Relaxed structures: In2Al5P6As

One point defect at a time was put into In2Al5P6As: In-on-Al antisite (site 1 of 5); Al vacancy (site 5 of 5). The perfect cell has 42 atoms. Its lattice was held, and the atoms relaxed.

In2Al5P6As (Cm), relaxed in PBEsol (Quantum ESPRESSO):
{"group": "Cm", "cell": {"a": 6.873, "b": 3.968, "c": 22.806, "beta": 95.77}, "sites": [["Al", "2a", 0.1421, 0, 0.4263], ["Al", "2a", 0.2873, 0, 0.8619], ["Al", "2a", 0.3545, 0.5, 0.5634], ["Al", "2a", 0.4298, 0, 0.2894], ["Al", "2a", 0.4996, 0.5, 0.9989], ["As", "2a", 0.0335, 0.5, 0.6004], ["In", "2a", 0.0719, 0.5, 0.7158], ["In", "2a", 0.2145, 0.5, 0.1432], ["P", "2a", 0.1073, 0, 0.3218], ["P", "2a", 0.177, 0.5, 0.0312], ["P", "2a", 0.2527, 0, 0.7583], ["P", "2a", 0.3196, 0.5, 0.459], ["P", "2a", 0.3953, 0, 0.1858], ["P", "2a", 0.4648, 0.5, 0.8944]]}

A neutral In-on-Al antisite (site 1 of 5) in In2Al5P6As (Cm), 42-atom cell, relaxed in PBEsol (Quantum ESPRESSO):
42
Lattice="-5.9522 3.4365 0 5.9522 3.4365 0 -1.9841 -1.1455 -22.6909" pbc="T T T"
Al -3.968 2.291 -22.664
Al 0 2.291 -22.664
In 3.968 2.291 -22.667
P -3.968 2.291 -20.287
P 0 2.291 -20.287
P 3.968 2.291 -20.147
Al 0.015 0.008 -19.518
Al -1.984 3.42 -19.518
Al 1.97 3.445 -19.518
P 0.01 0.006 -17.173
P -1.984 3.425 -17.173
P 1.974 3.442 -17.173
In -1.984 1.137 -16.217
In 1.991 1.149 -16.217
In -0.007 4.586 -16.217
As -1.983 1.142 -13.606
As 1.986 1.147 -13.606
As -0.002 4.584 -13.606
Al -3.967 2.29 -12.78
Al 0 2.292 -12.78
Al 3.967 2.29 -12.773
P -3.967 2.29 -10.417
P 0 2.292 -10.417
P 3.967 2.29 -10.411
Al 0.001 0 -9.688
Al -1.984 3.436 -9.679
Al 1.983 3.437 -9.679
P 0 0 -7.328
P -1.984 3.436 -7.314
P 1.983 3.437 -7.314
Al -1.98 1.143 -6.592
Al 1.98 1.143 -6.592
Al 0 4.587 -6.592
P -1.969 1.137 -4.247
P 1.97 1.137 -4.248
P 0 4.599 -4.247
In -3.95 2.281 -3.292
In 0 2.312 -3.292
In 3.95 2.281 -3.291
P -3.863 2.23 -0.766
P 3.862 2.23 -0.765
P 0 2.413 -0.766

A neutral Al vacancy (site 5 of 5) in In2Al5P6As (Cm), 42-atom cell, spin-polarized, relaxed in PBEsol (Quantum ESPRESSO):
41
Lattice="-5.9522 3.4365 0 5.9522 3.4365 0 -1.9841 -1.1455 -22.6909" pbc="T T T"
Al -3.954 2.299 -22.607
Al -0.018 2.3 -22.605
Al -1.985 5.708 -22.605
P -3.887 2.338 -20.224
P -0.085 2.341 -20.221
P -1.984 5.629 -20.221
Al -0.002 -0.002 -19.387
P -1.988 3.434 -19.399
Al 1.982 3.435 -19.387
P -5.95 3.436 -17.048
P 1.985 3.438 -17.048
In -1.981 1.539 -16.257
In -3.625 4.388 -16.257
In -0.34 4.386 -16.253
As -1.982 1.149 -13.608
As -3.965 4.582 -13.608
As 0 4.582 -13.605
Al -3.956 2.298 -12.762
Al -0.008 2.297 -12.761
Al -1.983 5.717 -12.761
P -3.972 2.289 -10.379
P 0.006 2.288 -10.378
P 3.968 2.298 -10.378
Al -5.951 3.436 -9.636
Al -1.983 3.437 -9.648
Al 1.984 3.437 -9.636
P -5.952 3.436 -7.252
P -1.983 3.437 -7.261
P 1.983 3.437 -7.252
Al -1.984 1.147 -6.524
Al -3.967 4.582 -6.524
Al -0.001 4.581 -6.518
P -1.984 1.146 -4.161
P -3.968 4.582 -4.161
P -0.002 4.581 -4.151
In -3.966 2.292 -3.195
In 0 2.286 -3.193
In 3.964 2.293 -3.193
P -3.96 2.296 -0.636
P -0.001 2.279 -0.635
P 3.957 2.296 -0.635
